Relaxed structures: La3TaS7

Biaxial strain was applied to La3TaS7 in the (001) plane. Positive strain is tensile. The atoms and the rest of the lattice relaxed, so that the only stress is the imposed one.

La3TaS7 (Cmcm), unstable to distortion according to a learned potential, relaxed in HSE06 (VASP):
{"group": "Cmcm", "cell": {"a": 13.43, "b": 8.633, "c": 9.164}, "sites": [["La", "4a", 0, 0, 0], ["La", "8g", 0.2122, 0.3359, 0.75], ["S", "4c", 0, 0.4089, 0.75], ["S", "8g", 0.1285, 0.0406, 0.75], ["S", "16h", 0.1284, 0.3101, 0.0511], ["Ta", "4b", 0, 0.5, 0]]}

La3TaS7 (Cmcm), +1% biaxial strain in the (001) plane, relaxed in HSE06 (VASP):
{"group": "Cmcm", "cell": {"a": 13.567, "b": 8.717, "c": 9.112}, "sites": [["La", "4a", 0, 0, 0], ["La", "8g", 0.212, 0.3331, 0.25], ["S", "4c", 0, 0.4071, 0.25], ["S", "8g", 0.1296, 0.0388, 0.25], ["S", "16h", 0.1274, 0.3112, 0.5513], ["Ta", "4b", 0, 0.5, 0]]}

La3TaS7 (Cmcm), +1% biaxial strain in the (001) plane, relaxed in PBEsol (GPAW):
{"group": "Cmcm", "cell": {"a": 13.633, "b": 8.381, "c": 8.92}, "sites": [["La", "4a", 0, 0, 0], ["La", "8g", 0.2098, 0.3617, 0.75], ["S", "4c", 0, 0.3952, 0.75], ["S", "8g", 0.127, 0.055, 0.75], ["S", "16h", 0.1298, 0.3105, 0.0608], ["Ta", "4b", 0, 0.5, 0]]}

La3TaS7 (Cmcm), +1% biaxial strain in the (001) plane, relaxed in r2SCAN (VASP):
{"group": "Cmcm", "cell": {"a": 13.616, "b": 8.739, "c": 9.124}, "sites": [["La", "4a", 0, 0, 0], ["La", "8g", 0.2127, 0.3344, 0.75], ["S", "4c", 0, 0.4069, 0.75], ["S", "8g", 0.1294, 0.0404, 0.75], ["S", "16h", 0.1278, 0.3115, 0.0525], ["Ta", "4b", 0, 0.5, 0]]}

La3TaS7 (Cmcm), +2% biaxial strain in the (001) plane, relaxed in HSE06 (VASP):
{"group": "Cmcm", "cell": {"a": 13.701, "b": 8.803, "c": 9.064}, "sites": [["La", "4a", 0, 0, 0], ["La", "8g", 0.2119, 0.3299, 0.25], ["S", "4c", 0, 0.4056, 0.25], ["S", "8g", 0.1306, 0.0368, 0.25], ["S", "16h", 0.1266, 0.3124, 0.5513], ["Ta", "4b", 0, 0.5, 0]]}

La3TaS7 (Cmcm), +2% biaxial strain in the (001) plane, relaxed in PBEsol (GPAW):
{"group": "Cmcm", "cell": {"a": 13.768, "b": 8.464, "c": 8.87}, "sites": [["La", "4a", 0, 0, 0], ["La", "8g", 0.2093, 0.3597, 0.25], ["S", "4c", 0, 0.393, 0.25], ["S", "8g", 0.1283, 0.0533, 0.25], ["S", "16h", 0.1288, 0.3119, 0.5612], ["Ta", "4b", 0, 0.5, 0]]}

La3TaS7 (Cmcm), +2% biaxial strain in the (001) plane, relaxed in r2SCAN (VASP):
{"group": "Cmcm", "cell": {"a": 13.751, "b": 8.826, "c": 9.075}, "sites": [["La", "4a", 0, 0, 0], ["La", "8g", 0.2126, 0.3315, 0.25], ["S", "4c", 0, 0.4055, 0.25], ["S", "8g", 0.1304, 0.0386, 0.25], ["S", "16h", 0.1269, 0.3126, 0.5524], ["Ta", "4b", 0, 0.5, 0]]}

La3TaS7 (Cmcm), +3% biaxial strain in the (001) plane, relaxed in HSE06 (VASP):
{"group": "Cmcm", "cell": {"a": 13.835, "b": 8.889, "c": 9.019}, "sites": [["La", "4a", 0, 0, 0], ["La", "8g", 0.2118, 0.3267, 0.75], ["S", "4c", 0, 0.4044, 0.75], ["S", "8g", 0.1316, 0.035, 0.75], ["S", "16h", 0.1257, 0.3135, 0.0511], ["Ta", "4b", 0, 0.5, 0]]}

La3TaS7 (Cmcm), +3% biaxial strain in the (001) plane, relaxed in PBEsol (GPAW):
{"group": "Cmcm", "cell": {"a": 13.903, "b": 8.547, "c": 8.823}, "sites": [["La", "4a", 0, 0, 0], ["La", "8g", 0.2087, 0.3576, 0.25], ["S", "4c", 0, 0.391, 0.25], ["S", "8g", 0.1294, 0.0517, 0.25], ["S", "16h", 0.1279, 0.3133, 0.5614], ["Ta", "4b", 0, 0.5, 0]]}

La3TaS7 (Cmcm), +3% biaxial strain in the (001) plane, relaxed in r2SCAN (VASP):
{"group": "Cmcm", "cell": {"a": 13.886, "b": 8.913, "c": 9.03}, "sites": [["La", "4a", 0, 0, 0], ["La", "8g", 0.2126, 0.3282, 0.25], ["S", "4c", 0, 0.4044, 0.25], ["S", "8g", 0.1313, 0.0367, 0.25], ["S", "16h", 0.1261, 0.3137, 0.5523], ["Ta", "4b", 0, 0.5, 0]]}

La3TaS7 (Cmcm), +3% biaxial strain in the (001) plane, other dimensions held, relaxed in HSE06 (VASP):
{"group": "Cmcm", "cell": {"a": 13.835, "b": 8.889, "c": 9.164}, "sites": [["La", "4a", 0, 0, 0], ["La", "8g", 0.2114, 0.3229, 0.75], ["S", "4c", 0, 0.4112, 0.75], ["S", "8g", 0.1313, 0.0319, 0.75], ["S", "16h", 0.1254, 0.3119, 0.047], ["Ta", "4b", 0, 0.5, 0]]}

La3TaS7 (Cmcm), +3% biaxial strain in the (001) plane, other dimensions held, relaxed in PBEsol (GPAW):
{"group": "Cmcm", "cell": {"a": 13.903, "b": 8.547, "c": 8.974}, "sites": [["La", "4a", 0, 0, 0], ["La", "8g", 0.209, 0.3525, 0.25], ["S", "4c", 0, 0.3981, 0.25], ["S", "8g", 0.129, 0.0485, 0.25], ["S", "16h", 0.1275, 0.3115, 0.5577], ["Ta", "4b", 0, 0.5, 0]]}

La3TaS7 (Cmcm), +3% biaxial strain in the (001) plane, other dimensions held, relaxed in r2SCAN (VASP):
{"group": "Cmcm", "cell": {"a": 13.886, "b": 8.913, "c": 9.175}, "sites": [["La", "4a", 0, 0, 0], ["La", "8g", 0.2124, 0.3243, 0.25], ["S", "4c", 0, 0.4108, 0.25], ["S", "8g", 0.131, 0.0339, 0.25], ["S", "16h", 0.1259, 0.3122, 0.5485], ["Ta", "4b", 0, 0.5, 0]]}
